Relaxed structures: BaSr2Ti3O9

One point defect at a time was put into BaSr2Ti3O9: O vacancy (site 4 of 4); Ti vacancy (site 1 of 2). The perfect cell has 30 atoms. Its lattice was held, and the atoms relaxed.

A neutral O vacancy (site 4 of 4) in BaSr2Ti3O9 (P4/mmm), 30-atom cell, spin-polarized, relaxed in PBEsol (VASP):
{"group": "Fmmm", "cell": {"a": 7.853, "b": 7.853, "c": 23.55}, "sites": [["Ba", "8c", 0, 0.25, 0.25], ["O", "4a", 0, 0, 0], ["O", "8d", 0.25, 0, 0.25], ["O", "8e", 0.25, 0.25, 0], ["O", "8i", 0, 0, 0.1596], ["O", "8i", 0, 0, 0.3346], ["O", "16j", 0.25, 0.25, 0.1628], ["O", "16n", 0.2296, 0, 0.4197], ["Sr", "16m", 0, 0.2497, 0.4133], ["Ti", "8g", 0.2382, 0, 0], ["Ti", "16n", 0.2478, 0, 0.3349]]}

A neutral Ti vacancy (site 1 of 2) in BaSr2Ti3O9 (P4/mmm), 30-atom cell, spin-polarized, relaxed in PBEsol (VASP):
29
Lattice="-3.9263 3.9263 0 -3.9263 -3.9263 0 3.9263 0 11.7751" pbc="T T T"
O -1.963 -1.963 0.043
O -1.963 1.963 0.188
Ti -1.963 -1.963 2.004
Ti -1.963 1.963 1.962
O -3.914 -1.963 2.094
O -5.889 0.013 2.094
O -1.963 -0.013 2.094
O -3.939 1.963 2.094
O -1.963 -1.963 3.945
Sr -3.926 0 3.944
Sr 0 0 3.944
O -1.963 1.963 3.986
O -3.93 -1.963 5.853
Ti -1.963 -1.963 5.944
O -5.889 -0.003 5.853
O -1.963 0.003 5.853
O -3.923 1.963 5.853
Ti -1.963 1.963 5.88
O -1.963 -1.963 7.734
O -1.963 1.963 7.769
Sr -3.926 0 7.946
Sr 0 0 7.946
O 0.083 -1.963 9.691
O 1.963 -0.083 9.691
O -1.963 0.083 9.691
O -0.083 1.963 9.691
Ti -1.963 1.963 9.751
Ba -3.926 0 11.662
Ba 0 0 11.662
